Tetragonal W2MoO9 from first principles

The starting structure is that of WO3 (Pm-3m), with 1/3 of the W replaced by Mo in one ordered arrangement.

Method
VASP relaxed the cell in LDA, with PBE PAW potentials (O, Mo_sv, W_sv), a 520 eV cutoff, Gaussian smearing of 0.1 eV. That geometry also served for r2SCAN (GPAW). A copy was also relaxed with the machine-learned potential CHGNet 0.3.0.

Computing times, on virtual CPUs of a shared server
Method | k-points | One run
LDA (VASP) | 8×8×3 | not given
r2SCAN (GPAW) | 8×8×3 | 6.9 min on 8 CPUs
CHGNet 0.3.0 | n/a | under 1 s on 1 CPU
One run is the wall time to compute the 12-atom cell from scratch, at fixed geometry with those k-points, plus any analysis of its bands, orbitals and charges, which differs between methods.

A machine-learned potential finds that this structure, once disturbed, distorts and gains at least 22 meV per atom. Spin-orbit coupling is left out of the properties listed below, though the crystal holds W.

Structure
The crystal is tetragonal (P4/mmm). Its primitive cell in POSCAR format:
W2MoO9
1.0
3.7842 0 0
0 3.7842 0
0 0 11.3519
O Mo W
9 1 2
Direct
0 0 0.834
0 0.5 0.6671
0.5 0 0.6671
0 0 0.166
0 0.5 0
0.5 0 0
0 0 0.5
0 0.5 0.3329
0.5 0 0.3329
0 0 0
0 0 0.6671
0 0 0.3329

Stability
At 0 K, CHGNet 0.3.0 finds it unstable, with imaginary vibration at the zone centre (down to 189i cm⁻¹).

Properties
Property | Method and value
Band gap (eV) | LDA gives 0.00, r2SCAN gives 0.17
Formation energy (eV/atom) | LDA gives −2.393
Volume per atom (Å³) | LDA gives 13.55, CHGNet 0.3.0 gives 14.36

It has no band gap in LDA, and the states at the Fermi level are mainly W d, O p and Mo d.